Computed properties of CaPtCN (P4/nmm)

This crystal was derived from CaNiCN (P4/nmm) by replacing Ni by Pt.

Method
The geometry is from r2SCAN (our DFT code, 500 eV cutoff) under symmetry constraints. Values from PBEsol (our DFT code), the machine-learned potential MACE-MPA-0 and SCAN (VASP) follow a separate relaxation.

Computing times, on virtual CPUs of a shared AMD EPYC server
Method | k-points | One run
r2SCAN (our DFT code) | 11×11×5 | 46 s on 1 CPU
PBEsol (our DFT code) | 11×11×5 | 32 s on 1 CPU
SCAN (VASP) | 11×11×5 | not given
HSE06 (our DFT code) | 9×9×4 | 54 s on 4 CPUs
HISS (our DFT code) | 9×9×4 | 46 s on 4 CPUs
MACE-MPA-0 | n/a | under 1 s on 1 CPU
One run is the wall time to compute the 8-atom cell from scratch, at fixed geometry with those k-points, plus any analysis of its bands, orbitals and charges, which differs between methods.

A machine-learned potential finds that this structure, once disturbed, distorts and gains at least 116 meV per atom. The formation energy's elemental references include diamond-cubic C. The density of states is a broadened average over interpolated bands, and can be 20% or more from the value at the Fermi level itself.

Structure
The crystal is tetragonal (P4/nmm). Its primitive cell in extended XYZ format, in Å:
8
Lattice="3.7276 0 0 0 3.7276 0 0 0 7.5458" pbc="T T T"
C 1.864 0 6.2
C 0 1.864 1.345
N 1.864 0 4.903
N 0 1.864 2.643
Ca 1.864 0 2.545
Ca 0 1.864 5.001
Pt 0 0 0
Pt 1.864 1.864 0

Stability
At 0 K, PBEsol finds it unstable, with imaginary vibration at the zone centre (down to 105i cm⁻¹).

Properties
Property | r2SCAN | PBEsol | MACE-MPA-0 | SCAN
Formation energy (eV/atom) | −0.478 | −0.442 | −0.465 | −0.526
Volume per atom (Å³) | 13.11 | 12.86 | 13.32 | 12.87
Density of states at E_F (states/eV per atom) | 0.20 | 0.20 | n/a | 0.18
Highest phonon at Γ (cm⁻¹) | n/a | 1439 | 1456 | n/a

It has no band gap in r2SCAN. It has none in HSE06 or HISS either.